Relaxed structures: Ga3Al2Sb5

Films of Ga3Al2Sb5 with (100) faces were cut to different thicknesses. Each has the bulk's composition, and bare surfaces. Indices refer to the conventional cell of the ordered crystal (Imm2). On the cubic axes of the simpler crystal in which Al and Ga aren't told apart, (100) is of the type {110}. The in-plane lattice was held at the bulk's, and all atoms relaxed.

The (100) surface of Ga3Al2Sb5 (Imm2), 4.3 Å film, relaxed in r2SCAN (VASP):
20
Lattice="6.1479 0 0 0 21.7605 0 0 0 15.1726" pbc="T T F"
Sb 4.374 0 6.215
Sb 4.365 4.339 6.214
Sb 4.376 8.713 6.221
Sb 4.376 13.048 6.221
Sb 4.365 17.421 6.214
Ga 3.308 2.165 7.293
Al 3.325 6.526 7.312
Ga 3.303 10.88 7.288
Al 3.325 15.235 7.312
Ga 3.308 19.595 7.293
Ga 0.229 0 7.884
Al 0.251 4.354 7.861
Ga 0.234 8.715 7.88
Ga 0.234 13.046 7.88
Al 0.251 17.406 7.861
Sb 1.302 2.168 8.952
Sb 1.291 6.541 8.958
Sb 1.3 10.88 8.958
Sb 1.291 15.219 8.958
Sb 1.302 19.593 8.952

The (100) surface of Ga3Al2Sb5 (Imm2), 4.3 Å film, relaxed in PBEsol (VASP):
20
Lattice="6.1258 0 0 0 21.6951 0 0 0 15.1726" pbc="T T F"
Sb 4.359 0 6.218
Sb 4.331 4.327 6.197
Sb 4.357 8.682 6.212
Sb 4.357 13.013 6.212
Sb 4.331 17.368 6.197
Ga 3.305 2.16 7.308
Al 3.319 6.505 7.339
Ga 3.303 10.848 7.29
Al 3.319 15.19 7.339
Ga 3.305 19.535 7.308
Al 0.256 4.342 7.834
Al 0.256 17.353 7.834
Ga 0.24 0 7.882
Ga 0.242 8.688 7.865
Ga 0.242 13.007 7.865
Sb 1.294 2.165 8.961
Sb 1.268 6.521 8.975
Sb 1.296 10.848 8.955
Sb 1.268 15.174 8.975
Sb 1.294 19.53 8.961

The (100) surface of Ga3Al2Sb5 (Imm2), 6.5 Å film, relaxed in r2SCAN (VASP):
30
Lattice="6.1479 0 0 0 21.7605 0 0 0 17.3452" pbc="T T F"
Sb 4.646 0 6.243
Sb 4.631 4.338 6.237
Sb 4.661 8.714 6.239
Sb 4.661 13.047 6.239
Sb 4.631 17.422 6.237
Ga 3.303 2.166 6.934
Al 3.322 6.533 6.945
Ga 3.309 10.88 6.915
Al 3.322 15.228 6.945
Ga 3.303 19.595 6.934
Ga 5.853 0 8.673
Sb 1.292 2.177 8.673
Al 5.832 4.356 8.673
Sb 1.289 6.537 8.673
Ga 5.852 8.718 8.673
Sb 1.313 10.88 8.673
Ga 5.852 13.043 8.673
Sb 1.289 15.223 8.673
Al 5.832 17.405 8.673
Sb 1.292 19.583 8.673
Ga 3.303 2.166 10.411
Al 3.322 6.533 10.4
Ga 3.309 10.88 10.43
Al 3.322 15.228 10.4
Ga 3.303 19.595 10.411
Sb 4.646 0 11.102
Sb 4.631 4.338 11.108
Sb 4.661 8.714 11.106
Sb 4.661 13.047 11.106
Sb 4.631 17.422 11.108

The (100) surface of Ga3Al2Sb5 (Imm2), 6.5 Å film, relaxed in PBEsol (VASP):
30
Lattice="6.1258 0 0 0 21.6951 0 0 0 17.3452" pbc="T T F"
Sb 4.634 0 6.24
Sb 4.627 4.318 6.237
Sb 4.653 8.697 6.237
Sb 4.653 12.998 6.237
Sb 4.627 17.377 6.237
Ga 3.295 10.848 6.945
Ga 3.301 2.157 6.967
Al 3.334 6.514 6.983
Al 3.334 15.181 6.983
Ga 3.301 19.539 6.967
Ga 5.801 0 8.673
Sb 1.273 2.17 8.673
Al 5.786 4.345 8.673
Sb 1.271 6.518 8.673
Ga 5.799 8.683 8.673
Sb 1.282 10.848 8.673
Ga 5.799 13.012 8.673
Sb 1.271 15.177 8.673
Al 5.786 17.35 8.673
Sb 1.273 19.525 8.673
Ga 3.301 2.157 10.378
Al 3.334 6.514 10.363
Ga 3.295 10.848 10.4
Al 3.334 15.181 10.363
Ga 3.301 19.539 10.378
Sb 4.634 0 11.105
Sb 4.627 4.318 11.108
Sb 4.653 8.697 11.108
Sb 4.653 12.998 11.108
Sb 4.627 17.377 11.108

The (100) surface of Ga3Al2Sb5 (Imm2), 8.7 Å film, relaxed in r2SCAN (VASP):
40
Lattice="6.1479 0 0 0 21.7605 0 0 0 19.5179" pbc="T T F"
Sb 4.652 0 6.215
Sb 4.629 4.337 6.192
Sb 4.663 8.719 6.216
Sb 4.663 13.041 6.216
Sb 4.629 17.424 6.192
Ga 3.372 2.166 7.024
Al 3.395 6.532 7.036
Ga 3.37 10.88 7.016
Al 3.395 15.228 7.036
Ga 3.372 19.595 7.024
Ga 5.987 0 8.544
Al 5.95 4.353 8.529
Al 5.95 17.408 8.529
Ga 5.975 8.719 8.553
Ga 5.975 13.042 8.553
Sb 1.375 2.178 8.735
Sb 1.367 6.534 8.734
Sb 1.385 10.88 8.747
Sb 1.367 15.227 8.734
Sb 1.375 19.582 8.735
Sb 4.459 0 10.771
Sb 4.441 4.346 10.784
Sb 4.449 8.702 10.783
Sb 4.449 13.058 10.783
Sb 4.441 17.414 10.784
Ga 2.901 2.161 10.965
Al 2.876 6.528 10.989
Ga 2.913 10.88 10.974
Al 2.876 15.233 10.989
Ga 2.901 19.599 10.965
Ga 0.297 0 12.501
Al 0.321 4.348 12.482
Ga 0.298 8.715 12.494
Ga 0.298 13.046 12.494
Al 0.321 17.412 12.482
Sb 1.589 2.161 13.302
Sb 1.555 6.543 13.326
Sb 1.578 10.88 13.303
Sb 1.555 15.217 13.326
Sb 1.589 19.599 13.302

The (100) surface of Ga3Al2Sb5 (Imm2), 8.7 Å film, relaxed in PBEsol (VASP):
40
Lattice="6.1258 0 0 0 21.6951 0 0 0 19.5179" pbc="T T F"
Sb 4.641 0 6.223
Sb 4.612 4.323 6.181
Sb 4.651 8.694 6.22
Sb 4.651 13.001 6.22
Sb 4.612 17.372 6.181
Ga 3.376 2.161 7.054
Al 3.404 6.511 7.088
Ga 3.374 10.848 7.052
Al 3.404 15.184 7.088
Ga 3.376 19.534 7.054
Ga 5.96 0 8.548
Al 5.913 4.337 8.521
Al 5.913 17.358 8.521
Ga 5.944 8.694 8.554
Ga 5.944 13.001 8.554
Sb 1.365 2.172 8.745
Sb 1.365 19.523 8.745
Sb 1.347 6.514 8.752
Sb 1.373 10.848 8.757
Sb 1.347 15.181 8.752
Sb 4.436 0 10.76
Sb 4.409 4.334 10.766
Sb 4.428 8.675 10.773
Sb 4.428 13.02 10.773
Sb 4.409 17.362 10.766
Ga 2.881 2.154 10.964
Al 2.85 6.511 10.997
Ga 2.897 10.848 10.97
Al 2.85 15.185 10.997
Ga 2.881 19.542 10.964
Al 0.341 4.336 12.43
Al 0.341 17.359 12.43
Ga 0.311 0 12.466
Ga 0.313 8.686 12.464
Ga 0.313 13.009 12.464
Sb 1.588 2.153 13.298
Sb 1.549 6.524 13.337
Sb 1.578 10.848 13.295
Sb 1.549 15.171 13.337
Sb 1.588 19.542 13.298
